Relaxed structures: CaCuO2

One point defect at a time was put into CaCuO2: Cu-on-Ca antisite; Cu vacancy. The perfect cell has 32 atoms. Its lattice was held, and the atoms relaxed.

A neutral Cu-on-Ca antisite in CaCuO2 (P4/mmm), 32-atom cell, relaxed in LDA (VASP):
{"group": "Fmm2", "cell": {"a": 10.694, "b": 12.41, "c": 10.694}, "sites": [["Ca", "4a", 0, 0, 0.6266], ["Ca", "8b", 0.25, 0.25, 0.376], ["Ca", "8c", 0, 0.2421, 0.1315], ["Ca", "8d", 0.2434, 0, 0.3729], ["Cu", "4a", 0, 0, 0.0415], ["Cu", "8c", 0, 0.126, 0.3767], ["Cu", "8c", 0, 0.1322, 0.8719], ["Cu", "16e", 0.2479, 0.1233, 0.1286], ["O", "16e", 0.1201, 0.1142, 0.0066], ["O", "16e", 0.1262, 0.1274, 0.5032], ["O", "16e", 0.1265, 0.1248, 0.7517], ["O", "16e", 0.1296, 0.133, 0.2583]]}

A neutral Cu vacancy in CaCuO2 (P4/mmm), 32-atom cell, relaxed in LDA (VASP):
{"group": "I4/mmm", "cell": {"a": 7.562, "c": 12.41}, "sites": [["Ca", "16m", 0.2402, 0.2402, 0.1221], ["Cu", "2b", 0, 0, 0.5], ["Cu", "4c", 0, 0.5, 0], ["Cu", "4d", 0, 0.5, 0.25], ["Cu", "4e", 0, 0, 0.2605], ["O", "8i", 0, 0.263, 0], ["O", "8j", 0, 0.2514, 0.5], ["O", "16n", 0, 0.2495, 0.2518]]}
